Relaxed structures: Pt4O4SeS3

Sheets with different numbers of (0001) layers were taken from layered Pt4O4SeS3, stacked as in the bulk. Each sheet stands free in vacuum, and its atoms and in-plane lattice relaxed.

A sheet of Pt4O4SeS3 (P3m1), 1 layer, relaxed in rVV10:
12
Lattice="6.8429 0 0 -3.4215 5.9261 0 0 0 15.4789" pbc="T T F"
O -1.711 2.963 6.528
O 1.711 2.971 6.597
O 0.007 5.922 6.597
O 3.414 5.922 6.597
Pt 1.711 0.988 7.561
Pt 5.132 1.001 7.562
Pt -0.011 3.944 7.562
Pt 3.433 3.944 7.562
S -0.003 1.977 8.763
S 3.424 1.977 8.763
S -1.711 4.935 8.763
Se 1.711 4.938 8.973

A sheet of Pt4O4SeS3 (P3m1), 2 layers, relaxed in rVV10:
24
Lattice="6.8629 0 0 -3.4315 5.9435 0 0 0 19.9086" pbc="T T F"
O -1.716 2.972 6.486
O 1.716 2.979 6.554
O 0.006 5.94 6.554
O 3.425 5.94 6.554
Pt 1.716 0.991 7.519
Pt 5.147 1.004 7.514
Pt -0.012 3.956 7.514
Pt 3.443 3.956 7.514
S -0.006 1.984 8.707
S 3.437 1.984 8.707
S -1.716 4.946 8.707
Se 1.716 4.953 8.906
O -1.716 2.972 10.998
O 1.716 2.98 11.067
O 0.007 5.939 11.067
O 3.425 5.939 11.067
Pt 1.716 0.991 12.039
Pt 5.147 1.004 12.043
Pt -0.012 3.955 12.043
Pt 3.443 3.955 12.043
S -0.004 1.984 13.248
S 3.436 1.984 13.248
S -1.716 4.948 13.248
Se 1.716 4.953 13.465
